Crystal record: SrV2As2 (P-3m1)

This crystal was derived from SrMn2As2 (P-3m1) by replacing Mn by V.

PBEsol: plane-wave DFT (VASP), gave the structure
MACE-MPA-0: machine-learned potential, relaxed for itself
LAK: meta-GGA DFT (VASP), at the PBEsol geometry

Computing times, on virtual CPUs of a shared server
Method | k-points | One run
PBEsol (VASP) | 10×10×5 | 2.3 min on 1 CPU
LAK (VASP) | 10×10×5 | 8.4 min on 1 CPU
HSE06 (VASP) | 5×5×3 | 9.9 min on 4 CPUs
MACE-MPA-0 | n/a | under 1 s on 1 CPU
One run is the wall time to compute the 5-atom cell from scratch, at fixed geometry with those k-points, plus any analysis of its bands, orbitals and charges, which differs between methods.

The density of states is a broadened average over interpolated bands, and can be 20% or more from the value at the Fermi level itself.

The crystal is trigonal (P-3m1). Its primitive cell in POSCAR format:
SrV2As2
1.0
3.9388 0 0
-1.9694 3.4111 0
0 0 7.5454
V As Sr
2 2 1
Direct
0.6667 0.3333 0.4013
0.3333 0.6667 0.5987
0.6667 0.3333 0.7275
0.3333 0.6667 0.2725
0 0 0

At 0 K, MACE-MPA-0 finds no imaginary vibration in a supercell of 20 atoms.

Property | PBEsol | MACE-MPA-0 | LAK
Formation energy (eV/atom) | −0.567 | −0.545 | n/a
Volume per atom (Å³) | 20.28 | 21.60 | n/a
Bulk modulus (GPa) | n/a | 62 | n/a
Density of states at E_F (states/eV per atom) | 0.50 | n/a | 0.42

It has no band gap in PBEsol, and the states at the Fermi level are mainly V d.